Relaxed structures: CuInTe2

A uniaxial stress strained CuInTe2 along [001]. Positive strain is tensile. The atoms and the rest of the lattice relaxed, so that the only stress is the imposed one.

CuInTe2 (I-42d), -0.75% uniaxial strain along [001], relaxed in HSE06 (VASP):
{"group": "I-42d", "cell": {"a": 6.263, "c": 12.439}, "sites": [["Cu", "4a", 0, 0, 0], ["In", "4b", 0, 0, 0.5], ["Te", "8d", 0.2221, 0.75, 0.125]]}

CuInTe2 (I-42d), -0.75% uniaxial strain along [001], relaxed in PBEsol (VASP):
{"group": "I-42d", "cell": {"a": 6.2, "c": 12.301}, "sites": [["Cu", "4a", 0, 0, 0], ["In", "4b", 0, 0, 0.5], ["Te", "8d", 0.2134, 0.75, 0.125]]}

CuInTe2 (I-42d), -0.75% uniaxial strain along [001], relaxed in r2SCAN (VASP):
{"group": "I-42d", "cell": {"a": 6.25, "c": 12.391}, "sites": [["Cu", "4a", 0, 0, 0], ["In", "4b", 0, 0, 0.5], ["Te", "8d", 0.2165, 0.75, 0.125]]}

CuInTe2 (I-42d), -1.5% uniaxial strain along [001], relaxed in HSE06 (VASP):
{"group": "I-42d", "cell": {"a": 6.28, "c": 12.345}, "sites": [["Cu", "4a", 0, 0, 0], ["In", "4b", 0, 0, 0.5], ["Te", "8d", 0.2222, 0.75, 0.125]]}

CuInTe2 (I-42d), -1.5% uniaxial strain along [001], relaxed in PBEsol (VASP):
{"group": "I-42d", "cell": {"a": 6.218, "c": 12.208}, "sites": [["Cu", "4a", 0, 0, 0], ["In", "4b", 0, 0, 0.5], ["Te", "8d", 0.2136, 0.75, 0.125]]}

CuInTe2 (I-42d), -1.5% uniaxial strain along [001], relaxed in r2SCAN (VASP):
{"group": "I-42d", "cell": {"a": 6.268, "c": 12.297}, "sites": [["Cu", "4a", 0, 0, 0], ["In", "4b", 0, 0, 0.5], ["Te", "8d", 0.2167, 0.75, 0.125]]}

CuInTe2 (I-42d), -2.25% uniaxial strain along [001], relaxed in HSE06 (VASP):
{"group": "I-42d", "cell": {"a": 6.299, "c": 12.251}, "sites": [["Cu", "4a", 0, 0, 0], ["In", "4b", 0, 0, 0.5], ["Te", "8d", 0.2224, 0.75, 0.125]]}

CuInTe2 (I-42d), -2.25% uniaxial strain along [001], relaxed in PBEsol (VASP):
{"group": "I-42d", "cell": {"a": 6.236, "c": 12.115}, "sites": [["Cu", "4a", 0, 0, 0], ["In", "4b", 0, 0, 0.5], ["Te", "8d", 0.2137, 0.75, 0.125]]}

CuInTe2 (I-42d), -2.25% uniaxial strain along [001], relaxed in r2SCAN (VASP):
{"group": "I-42d", "cell": {"a": 6.286, "c": 12.203}, "sites": [["Cu", "4a", 0, 0, 0], ["In", "4b", 0, 0, 0.5], ["Te", "8d", 0.2168, 0.75, 0.125]]}

CuInTe2 (I-42d), -2.25% uniaxial strain along [001], other dimensions held, relaxed in HSE06 (VASP):
{"group": "I-42d", "cell": {"a": 6.246, "c": 12.251}, "sites": [["Cu", "4a", 0, 0, 0], ["In", "4b", 0, 0, 0.5], ["Te", "8d", 0.2214, 0.75, 0.125]]}

CuInTe2 (I-42d), -2.25% uniaxial strain along [001], other dimensions held, relaxed in PBEsol (VASP):
{"group": "I-42d", "cell": {"a": 6.182, "c": 12.115}, "sites": [["Cu", "4a", 0, 0, 0], ["In", "4b", 0, 0, 0.5], ["Te", "8d", 0.2133, 0.75, 0.125]]}

CuInTe2 (I-42d), -2.25% uniaxial strain along [001], other dimensions held, relaxed in r2SCAN (VASP):
{"group": "I-42d", "cell": {"a": 6.233, "c": 12.203}, "sites": [["Cu", "4a", 0, 0, 0], ["In", "4b", 0, 0, 0.5], ["Te", "8d", 0.2162, 0.75, 0.125]]}
